Relaxed structures: V2MoRu

In V2MoRu, one Ru atom in 8 was replaced by Ni, Ag or Ir. All runs used one cell of 32 atoms, in which the atoms and the lattice relaxed.

V2MoRu (P4/mmm), relaxed in PBEsol:
{"group": "P4/mmm", "cell": {"a": 4.249, "c": 2.994}, "sites": [["Mo", "1a", 0, 0, 0], ["Ru", "1c", 0.5, 0.5, 0], ["V", "2e", 0, 0.5, 0.5]]}

V2MoRu (P4/mmm), relaxed in r2SCAN+SOC:
{"group": "P4/mmm", "cell": {"a": 4.275, "c": 3.013}, "sites": [["Mo", "1a", 0, 0, 0], ["Ru", "1c", 0.5, 0.5, 0], ["V", "2e", 0, 0.5, 0.5]]}

V2MoRu (P4/mmm), relaxed in HSE06:
{"group": "P4/mmm", "cell": {"a": 4.255, "c": 2.997}, "sites": [["Mo", "1a", 0, 0, 0], ["Ru", "1c", 0.5, 0.5, 0], ["V", "2e", 0, 0.5, 0.5]]}

V2MoRu (P4/mmm), relaxed in HISS:
{"group": "P4/mmm", "cell": {"a": 4.245, "c": 2.989}, "sites": [["Mo", "1a", 0, 0, 0], ["Ru", "1c", 0.5, 0.5, 0], ["V", "2e", 0, 0.5, 0.5]]}

Ni substituting for Ru in V2MoRu (P4/mmm), 1 in 8, relaxed in r2SCAN:
{"group": "I4/mmm", "cell": {"a": 8.53, "c": 12.044}, "sites": [["Mo", "8f", 0.25, 0.25, 0.25], ["Mo", "8h", 0.2478, 0.2478, 0], ["Ni", "2a", 0, 0, 0], ["Ru", "2b", 0, 0, 0.5], ["Ru", "4c", 0, 0.5, 0], ["Ru", "4d", 0, 0.5, 0.25], ["Ru", "4e", 0, 0, 0.2485], ["V", "16n", 0, 0.2497, 0.1255], ["V", "16n", 0, 0.2503, 0.3752]]}

Ni substituting for Ru in V2MoRu (P4/mmm), 1 in 8, relaxed in PBEsol:
{"group": "I4/mmm", "cell": {"a": 8.477, "c": 11.974}, "sites": [["Mo", "8f", 0.25, 0.25, 0.25], ["Mo", "8h", 0.2478, 0.2478, 0], ["Ni", "2a", 0, 0, 0], ["Ru", "2b", 0, 0, 0.5], ["Ru", "4c", 0, 0.5, 0], ["Ru", "4d", 0, 0.5, 0.25], ["Ru", "4e", 0, 0, 0.2488], ["V", "16n", 0, 0.2497, 0.1255], ["V", "16n", 0, 0.2502, 0.3753]]}

Ni substituting for Ru in V2MoRu (P4/mmm), 1 in 8, relaxed in HSE06:
{"group": "I4/mmm", "cell": {"a": 8.492, "c": 11.979}, "sites": [["Mo", "8f", 0.25, 0.25, 0.25], ["Mo", "8h", 0.2481, 0.2481, 0], ["Ni", "2a", 0, 0, 0], ["Ru", "2b", 0, 0, 0.5], ["Ru", "4c", 0, 0.5, 0], ["Ru", "4d", 0, 0.5, 0.25], ["Ru", "4e", 0, 0, 0.249], ["V", "16n", 0, 0.2488, 0.1253], ["V", "16n", 0, 0.2508, 0.3751]]}

Ag substituting for Ru in V2MoRu (P4/mmm), 1 in 8, relaxed in r2SCAN:
{"group": "I4/mmm", "cell": {"a": 8.563, "c": 12.118}, "sites": [["Ag", "2b", 0, 0, 0.5], ["Mo", "8f", 0.25, 0.25, 0.25], ["Mo", "8h", 0.2492, 0.2492, 0.5], ["Ru", "2a", 0, 0, 0], ["Ru", "4c", 0, 0.5, 0], ["Ru", "4d", 0, 0.5, 0.25], ["Ru", "4e", 0, 0, 0.2486], ["V", "16n", 0, 0.2492, 0.1238], ["V", "16n", 0, 0.2549, 0.3713]]}

Ag substituting for Ru in V2MoRu (P4/mmm), 1 in 8, relaxed in PBEsol:
{"group": "I4/mmm", "cell": {"a": 8.508, "c": 12.047}, "sites": [["Ag", "2b", 0, 0, 0.5], ["Mo", "8f", 0.25, 0.25, 0.25], ["Mo", "8h", 0.249, 0.249, 0.5], ["Ru", "2a", 0, 0, 0], ["Ru", "4c", 0, 0.5, 0], ["Ru", "4d", 0, 0.5, 0.25], ["Ru", "4e", 0, 0, 0.2485], ["V", "16n", 0, 0.2491, 0.1237], ["V", "16n", 0, 0.2552, 0.3711]]}

Ag substituting for Ru in V2MoRu (P4/mmm), 1 in 8, relaxed in HSE06:
{"group": "I4/mmm", "cell": {"a": 8.528, "c": 12.049}, "sites": [["Ag", "2a", 0, 0, 0], ["Mo", "8f", 0.25, 0.25, 0.25], ["Mo", "8h", 0.2496, 0.2496, 0], ["Ru", "2b", 0, 0, 0.5], ["Ru", "4c", 0, 0.5, 0], ["Ru", "4d", 0, 0.5, 0.25], ["Ru", "4e", 0, 0, 0.2513], ["V", "16n", 0, 0.2493, 0.376], ["V", "16n", 0, 0.2541, 0.1284]]}

Ir substituting for Ru in V2MoRu (P4/mmm), 1 in 8, relaxed in r2SCAN:
{"group": "I4/mmm", "cell": {"a": 8.556, "c": 12.051}, "sites": [["Ir", "2a", 0, 0, 0], ["Mo", "8f", 0.25, 0.25, 0.25], ["Mo", "8h", 0.2495, 0.2495, 0], ["Ru", "2b", 0, 0, 0.5], ["Ru", "4c", 0, 0.5, 0], ["Ru", "4d", 0, 0.5, 0.25], ["Ru", "4e", 0, 0, 0.2493], ["V", "16n", 0, 0.2497, 0.3753], ["V", "16n", 0, 0.252, 0.126]]}

Ir substituting for Ru in V2MoRu (P4/mmm), 1 in 8, relaxed in PBEsol:
{"group": "I4/mmm", "cell": {"a": 8.504, "c": 11.976}, "sites": [["Ir", "2a", 0, 0, 0], ["Mo", "8f", 0.25, 0.25, 0.25], ["Mo", "8h", 0.2495, 0.2495, 0], ["Ru", "2b", 0, 0, 0.5], ["Ru", "4c", 0, 0.5, 0], ["Ru", "4d", 0, 0.5, 0.25], ["Ru", "4e", 0, 0, 0.2492], ["V", "16n", 0, 0.2497, 0.3752], ["V", "16n", 0, 0.2521, 0.126]]}

Ir substituting for Ru in V2MoRu (P4/mmm), 1 in 8, relaxed in r2SCAN+SOC:
{"group": "I4/mmm", "cell": {"a": 8.556, "c": 12.052}, "sites": [["Ir", "2a", 0, 0, 0], ["Mo", "8f", 0.25, 0.25, 0.25], ["Mo", "8h", 0.2495, 0.2495, 0], ["Ru", "2b", 0, 0, 0.5], ["Ru", "4c", 0, 0.5, 0], ["Ru", "4d", 0, 0.5, 0.25], ["Ru", "4e", 0, 0, 0.2494], ["V", "16n", 0, 0.2498, 0.3752], ["V", "16n", 0, 0.252, 0.126]]}

Ir substituting for Ru in V2MoRu (P4/mmm), 1 in 8, relaxed in HSE06:
{"group": "I4/mmm", "cell": {"a": 8.513, "c": 11.995}, "sites": [["Ir", "2a", 0, 0, 0], ["Mo", "8f", 0.25, 0.25, 0.25], ["Mo", "8h", 0.2495, 0.2495, 0], ["Ru", "2b", 0, 0, 0.5], ["Ru", "4c", 0, 0.5, 0], ["Ru", "4d", 0, 0.5, 0.25], ["Ru", "4e", 0, 0, 0.2493], ["V", "16n", 0, 0.2497, 0.3753], ["V", "16n", 0, 0.2521, 0.1261]]}

Ir substituting for Ru in V2MoRu (P4/mmm), 1 in 8, relaxed in HISS:
{"group": "I4/mmm", "cell": {"a": 8.492, "c": 11.954}, "sites": [["Ir", "2a", 0, 0, 0], ["Mo", "8f", 0.25, 0.25, 0.25], ["Mo", "8h", 0.2495, 0.2495, 0], ["Ru", "2b", 0, 0, 0.5], ["Ru", "4c", 0, 0.5, 0], ["Ru", "4d", 0, 0.5, 0.25], ["Ru", "4e", 0, 0, 0.2493], ["V", "16n", 0, 0.2496, 0.3753], ["V", "16n", 0, 0.252, 0.126]]}
